Relaxed structures: Rb2Se5

Films of Rb2Se5 with (010) faces were cut to different thicknesses. Each has the bulk's composition, and bare surfaces. The in-plane lattice was held at the bulk's, and all atoms relaxed.

The (010) surface of Rb2Se5 (C2/m), 8.5 Å film, relaxed in HSE06 (our DFT code):
14
Lattice="10.1414 -0.1541 0 -0.1938 5.1737 0 0 0 21.0672" pbc="T T F"
Se 4.337 0.826 6.621
Se 5.61 4.193 6.621
Se 4.974 2.51 8.399
Rb 8.036 0.738 8.562
Rb 1.911 4.282 8.562
Se 0.728 1.744 10.467
Se 9.219 3.276 10.467
Se 4.245 0.766 10.6
Se 5.702 4.253 10.6
Rb 7.079 1.618 12.505
Rb 2.869 3.401 12.505
Se 0 0 12.668
Se 0.637 1.684 14.446
Se 9.311 3.336 14.446

The (010) surface of Rb2Se5 (C2/m), 8.5 Å film, relaxed in PBEsol (our DFT code):
14
Lattice="9.532 -0.0001 0 -0.104 5.155 0 0 0 21.0672" pbc="T T F"
Se 4.12 0.973 6.697
Se 5.308 4.181 6.697
Rb 7.573 0.87 8.462
Rb 1.855 4.285 8.462
Se 4.714 2.577 8.63
Se 0.802 1.737 10.416
Se 8.626 3.418 10.416
Se 3.912 0.841 10.651
Se 5.516 4.314 10.651
Se 0 0 12.437
Rb 6.673 1.708 12.605
Rb 2.755 3.447 12.605
Se 0.594 1.604 14.371
Se 8.834 3.551 14.371

The (010) surface of Rb2Se5 (C2/m), 8.5 Å film, relaxed in r2SCAN (our DFT code):
14
Lattice="9.9542 -0.0838 0 -0.1539 5.2029 0 0 0 21.0672" pbc="T T F"
Se 4.27 0.883 6.63
Se 5.53 4.237 6.63
Rb 7.883 0.807 8.521
Se 4.9 2.56 8.476
Rb 1.917 4.313 8.521
Se 0.757 1.76 10.43
Se 9.043 3.359 10.43
Se 4.143 0.8 10.637
Se 5.657 4.319 10.637
Rb 6.971 1.669 12.546
Rb 2.829 3.45 12.546
Se 0 0 12.591
Se 0.63 1.677 14.437
Se 9.171 3.442 14.437

The (010) surface of Rb2Se5 (C2/m), 8.5 Å film, relaxed in WC (SIESTA):
14
Lattice="9.4856 0.0152 0 -0.0939 5.2367 0 0 0 21.0672" pbc="T T F"
Se 4.036 0.965 6.607
Se 5.356 4.287 6.607
Rb 7.55 0.892 8.483
Se 4.696 2.626 8.519
Rb 1.841 4.36 8.483
Se 0.829 1.75 10.436
Se 8.562 3.501 10.436
Se 3.866 0.875 10.631
Se 5.525 4.376 10.631
Se 0 0 12.549
Rb 6.631 1.749 12.584
Rb 2.761 3.503 12.584
Se 0.66 1.661 14.46
Se 8.732 3.59 14.46

The (010) surface of Rb2Se5 (C2/m), 12.7 Å film, relaxed in HSE06 (our DFT code):
21
Lattice="10.1414 -0.1541 0 -0.1938 5.1737 0 0 0 25.3151" pbc="T T F"
Se 4.304 0.798 6.428
Se 5.644 4.222 6.428
Se 4.974 2.51 8.185
Rb 7.954 0.839 8.557
Rb 1.993 4.181 8.557
Se 4.28 0.794 10.362
Se 5.668 4.226 10.362
Se 0.703 1.723 10.725
Se 9.245 3.297 10.725
Se 0 0 12.658
Rb 6.79 1.603 12.658
Rb 3.158 3.416 12.658
Se 0.703 1.723 14.59
Se 9.245 3.297 14.59
Se 4.28 0.794 14.953
Se 5.668 4.226 14.953
Rb 7.954 0.839 16.758
Rb 1.993 4.181 16.758
Se 4.974 2.51 17.13
Se 4.304 0.798 18.887
Se 5.644 4.222 18.887

The (010) surface of Rb2Se5 (C2/m), 12.7 Å film, relaxed in PBEsol (our DFT code):
21
Lattice="9.532 -0.0001 0 -0.104 5.155 0 0 0 25.3151" pbc="T T F"
Se 4.037 0.908 6.528
Se 5.391 4.247 6.528
Se 4.714 2.577 8.362
Rb 7.576 0.92 8.546
Rb 1.852 4.235 8.546
Se 3.948 0.866 10.44
Se 5.48 4.289 10.44
Se 0.772 1.703 10.724
Se 8.656 3.452 10.724
Se 0 0 12.658
Rb 6.44 1.671 12.658
Rb 2.988 3.484 12.658
Se 0.772 1.703 14.591
Se 8.656 3.452 14.591
Se 3.948 0.866 14.875
Se 5.48 4.289 14.875
Rb 7.576 0.92 16.769
Rb 1.852 4.235 16.769
Se 4.714 2.577 16.953
Se 4.037 0.908 18.787
Se 5.391 4.247 18.787

The (010) surface of Rb2Se5 (C2/m), 12.7 Å film, relaxed in r2SCAN (our DFT code):
21
Lattice="9.9542 -0.0838 0 -0.1539 5.2029 0 0 0 25.3151" pbc="T T F"
Se 4.226 0.846 6.453
Se 5.574 4.273 6.453
Se 4.9 2.56 8.259
Rb 7.839 0.884 8.544
Rb 1.961 4.235 8.544
Se 4.176 0.824 10.42
Se 5.625 4.295 10.42
Se 0.731 1.734 10.701
Se 9.07 3.385 10.701
Se 0 0 12.658
Rb 6.712 1.659 12.658
Rb 3.088 3.46 12.658
Se 0.731 1.734 14.614
Se 9.07 3.385 14.614
Se 4.176 0.824 14.895
Se 5.625 4.295 14.895
Rb 7.839 0.884 16.771
Rb 1.961 4.235 16.771
Se 4.9 2.56 17.056
Se 4.226 0.846 18.862
Se 5.574 4.273 18.862

The (010) surface of Rb2Se5 (C2/m), 12.7 Å film, relaxed in WC (SIESTA):
21
Lattice="9.4856 0.0152 0 -0.0939 5.2367 0 0 0 25.3151" pbc="T T F"
Se 3.986 0.923 6.454
Se 5.406 4.328 6.454
Se 4.696 2.626 8.311
Rb 7.535 0.925 8.53
Rb 1.857 4.327 8.53
Se 3.91 0.903 10.452
Se 5.481 4.349 10.452
Se 0.806 1.722 10.684
Se 8.586 3.53 10.684
Se 0 0 12.658
Rb 6.434 1.709 12.658
Rb 2.957 3.543 12.658
Se 0.806 1.722 14.631
Se 8.586 3.53 14.631
Se 3.91 0.903 14.863
Se 5.481 4.349 14.863
Rb 7.535 0.925 16.785
Rb 1.857 4.327 16.785
Se 4.696 2.626 17.004
Se 3.986 0.923 18.861
Se 5.406 4.328 18.861

The (010) surface of Rb2Se5 (C2/m), 17.0 Å film, relaxed in HSE06 (our DFT code):
28
Lattice="10.1414 -0.1541 0 -0.1938 5.1737 0 0 0 29.563" pbc="T T F"
Se 4.318 0.811 6.463
Se 5.629 4.209 6.463
Se 4.974 2.51 8.233
Rb 7.986 0.792 8.511
Rb 1.962 4.228 8.511
Se 4.259 0.778 10.411
Se 5.688 4.241 10.411
Se 0.727 1.744 10.551
Se 9.221 3.275 10.551
Se 0 0 12.518
Rb 6.835 1.589 12.617
Rb 3.113 3.431 12.617
Se 0.68 1.709 14.393
Se 9.268 3.31 14.393
Se 4.294 0.8 15.17
Se 5.653 4.219 15.17
Rb 8.28 0.767 16.946
Rb 1.668 4.252 16.946
Se 4.974 2.51 17.045
Se 4.247 0.766 19.011
Se 5.7 4.254 19.011
Se 0.714 1.732 19.152
Se 9.233 3.288 19.152
Rb 7.129 1.564 21.052
Rb 2.818 3.456 21.052
Se 0 0 21.33
Se 0.655 1.699 23.1
Se 9.292 3.32 23.1

The (010) surface of Rb2Se5 (C2/m), 17.0 Å film, relaxed in PBEsol (our DFT code):
28
Lattice="9.532 -0.0001 0 -0.104 5.155 0 0 0 29.563" pbc="T T F"
Se 4.054 0.922 6.579
Se 5.374 4.233 6.579
Se 4.714 2.577 8.431
Rb 7.582 0.9 8.528
Rb 1.846 4.255 8.528
Se 3.935 0.859 10.499
Se 5.493 4.296 10.499
Se 0.795 1.725 10.615
Se 8.633 3.429 10.615
Se 0 0 12.55
Rb 6.454 1.651 12.683
Rb 2.974 3.504 12.683
Se 0.736 1.69 14.454
Se 8.692 3.465 14.454
Se 3.978 0.888 15.109
Se 5.45 4.267 15.109
Rb 7.792 0.926 16.88
Rb 1.636 4.228 16.88
Se 4.714 2.577 17.013
Se 3.919 0.852 18.948
Se 5.509 4.303 18.948
Se 0.779 1.718 19.064
Se 8.65 3.436 19.064
Rb 6.664 1.677 21.035
Rb 2.764 3.478 21.035
Se 0 0 21.131
Se 0.66 1.656 22.984
Se 8.768 3.499 22.984

The (010) surface of Rb2Se5 (C2/m), 17.0 Å film, relaxed in r2SCAN (our DFT code):
28
Lattice="9.9542 -0.0838 0 -0.1539 5.2029 0 0 0 29.563" pbc="T T F"
Se 4.242 0.86 6.499
Se 5.558 4.259 6.499
Se 4.9 2.56 8.319
Rb 7.857 0.848 8.516
Rb 1.944 4.271 8.516
Se 4.16 0.812 10.477
Se 5.641 4.307 10.477
Se 0.755 1.757 10.563
Se 9.046 3.362 10.563
Se 0 0 12.537
Rb 6.74 1.638 12.656
Rb 3.06 3.481 12.656
Se 0.702 1.72 14.448
Se 9.098 3.399 14.448
Se 4.198 0.839 15.114
Se 5.602 4.28 15.114
Rb 8.114 0.838 16.907
Rb 1.686 4.281 16.907
Se 4.9 2.56 17.026
Se 4.146 0.803 19
Se 5.655 4.316 19
Se 0.741 1.747 19.086
Se 9.06 3.372 19.086
Rb 6.998 1.627 21.047
Rb 2.803 3.492 21.047
Se 0 0 21.244
Se 0.658 1.7 23.064
Se 9.142 3.419 23.064

The (010) surface of Rb2Se5 (C2/m), 17.0 Å film, relaxed in WC (SIESTA):
28
Lattice="9.4856 0.0152 0 -0.0939 5.2367 0 0 0 29.563" pbc="T T F"
Se 3.998 0.934 6.479
Se 5.393 4.318 6.479
Se 4.696 2.626 8.348
Rb 7.539 0.909 8.501
Rb 1.853 4.343 8.501
Se 3.899 0.897 10.486
Se 5.493 4.355 10.486
Se 0.827 1.745 10.569
Se 8.564 3.507 10.569
Se 0 0 12.546
Rb 6.444 1.695 12.664
Rb 2.948 3.557 12.664
Se 0.764 1.709 14.488
Se 8.628 3.543 14.488
Se 3.932 0.917 15.075
Se 5.46 4.335 15.075
Rb 7.738 0.946 16.899
Rb 1.654 4.306 16.899
Se 4.696 2.626 17.017
Se 3.868 0.881 18.994
Se 5.523 4.371 18.994
Se 0.797 1.729 19.077
Se 8.594 3.523 19.077
Rb 6.642 1.732 21.062
Rb 2.749 3.52 21.062
Se 0 0 21.215
Se 0.697 1.692 23.084
Se 8.694 3.56 23.084

The (010) surface of Rb2Se5 (C2/m), 21.2 Å film, relaxed in HSE06 (our DFT code):
35
Lattice="10.1414 -0.1541 0 -0.1938 5.1737 0 0 0 33.8109" pbc="T T F"
Se 4.313 0.806 6.415
Se 5.634 4.213 6.415
Se 4.974 2.51 8.181
Rb 7.975 0.811 8.488
Rb 1.973 4.208 8.488
Se 4.264 0.781 10.354
Se 5.683 4.238 10.354
Se 0.716 1.735 10.576
Se 9.231 3.285 10.576
Se 0 0 12.531
Rb 6.82 1.601 12.59
Rb 3.127 3.418 12.59
Se 0.689 1.715 14.424
Se 9.258 3.305 14.424
Se 4.262 0.773 15.007
Se 5.685 4.246 15.007
Rb 8.227 0.824 16.905
Se 4.974 2.51 16.905
Rb 1.721 4.196 16.905
Se 4.262 0.773 18.804
Se 5.685 4.246 18.804
Se 0.689 1.715 19.386
Se 9.258 3.305 19.386
Rb 6.82 1.601 21.221
Rb 3.127 3.418 21.221
Se 0 0 21.28
Se 0.716 1.735 23.235
Se 9.231 3.285 23.235
Se 4.264 0.781 23.456
Se 5.683 4.238 23.456
Rb 7.975 0.811 25.323
Rb 1.973 4.208 25.323
Se 4.974 2.51 25.629
Se 4.313 0.806 27.396
Se 5.634 4.213 27.396

The (010) surface of Rb2Se5 (C2/m), 21.2 Å film, relaxed in PBEsol (our DFT code):
35
Lattice="9.532 -0.0001 0 -0.104 5.155 0 0 0 33.8109" pbc="T T F"
Se 4.05 0.918 6.567
Se 5.378 4.237 6.567
Se 4.714 2.577 8.416
Rb 7.579 0.907 8.535
Rb 1.849 4.248 8.535
Se 3.939 0.86 10.482
Se 5.489 4.295 10.482
Se 0.787 1.718 10.65
Se 8.641 3.437 10.65
Se 0 0 12.583
Rb 6.45 1.663 12.676
Rb 2.978 3.492 12.676
Se 0.745 1.692 14.497
Se 8.683 3.463 14.497
Se 3.946 0.861 15.004
Se 5.482 4.294 15.004
Rb 7.779 0.959 16.905
Se 4.714 2.577 16.905
Rb 1.649 4.196 16.905
Se 3.946 0.861 18.806
Se 5.482 4.294 18.806
Se 0.745 1.692 19.314
Se 8.683 3.463 19.314
Rb 6.45 1.663 21.135
Rb 2.978 3.492 21.135
Se 0 0 21.227
Se 0.787 1.718 23.161
Se 8.641 3.437 23.161
Se 3.939 0.86 23.329
Se 5.489 4.295 23.329
Rb 7.579 0.907 25.276
Rb 1.849 4.248 25.276
Se 4.714 2.577 25.395
Se 4.05 0.918 27.244
Se 5.378 4.237 27.244

The (010) surface of Rb2Se5 (C2/m), 21.2 Å film, relaxed in r2SCAN (our DFT code):
35
Lattice="9.9542 -0.0838 0 -0.1539 5.2029 0 0 0 33.8109" pbc="T T F"
Se 4.237 0.855 6.467
Se 5.564 4.264 6.467
Se 4.9 2.56 8.283
Rb 7.851 0.862 8.507
Rb 1.949 4.257 8.507
Se 4.163 0.815 10.439
Se 5.637 4.304 10.439
Se 0.745 1.748 10.593
Se 9.055 3.371 10.593
Se 0 0 12.562
Rb 6.731 1.653 12.636
Rb 3.069 3.466 12.636
Se 0.712 1.726 14.487
Se 9.088 3.393 14.487
Se 4.165 0.811 14.984
Se 5.635 4.308 14.984
Rb 8.083 0.885 16.905
Se 4.9 2.56 16.905
Rb 1.717 4.234 16.905
Se 4.165 0.811 18.827
Se 5.635 4.308 18.827
Se 0.712 1.726 19.324
Se 9.088 3.393 19.324
Se 0 0 21.249
Rb 6.731 1.653 21.175
Rb 3.069 3.466 21.175
Se 0.745 1.748 23.218
Se 9.055 3.371 23.218
Se 4.163 0.815 23.372
Se 5.637 4.304 23.372
Rb 7.851 0.862 25.304
Rb 1.949 4.257 25.304
Se 4.9 2.56 25.528
Se 4.237 0.855 27.344
Se 5.564 4.264 27.344

The (010) surface of Rb2Se5 (C2/m), 21.2 Å film, relaxed in WC (SIESTA):
35
Lattice="9.4856 0.0152 0 -0.0939 5.2367 0 0 0 33.8109" pbc="T T F"
Se 3.994 0.93 6.443
Se 5.398 4.322 6.443
Se 4.696 2.626 8.307
Rb 7.537 0.916 8.487
Rb 1.855 4.336 8.487
Se 3.904 0.9 10.449
Se 5.488 4.352 10.449
Se 0.821 1.738 10.584
Se 8.57 3.514 10.584
Se 0 0 12.558
Rb 6.44 1.706 12.642
Rb 2.951 3.546 12.642
Se 0.772 1.71 14.512
Se 8.62 3.542 14.512
Se 3.904 0.893 14.959
Se 5.488 4.359 14.959
Rb 7.728 0.964 16.905
Se 4.696 2.626 16.905
Rb 1.663 4.288 16.905
Se 3.904 0.893 18.851
Se 5.488 4.359 18.851
Se 0.772 1.71 19.299
Se 8.62 3.542 19.299
Rb 6.44 1.706 21.169
Rb 2.951 3.546 21.169
Se 0 0 21.253
Se 0.821 1.738 23.227
Se 8.57 3.514 23.227
Se 3.904 0.9 23.362
Se 5.488 4.352 23.362
Rb 7.537 0.916 25.323
Rb 1.855 4.336 25.323
Se 4.696 2.626 25.504
Se 3.994 0.93 27.368
Se 5.398 4.322 27.368
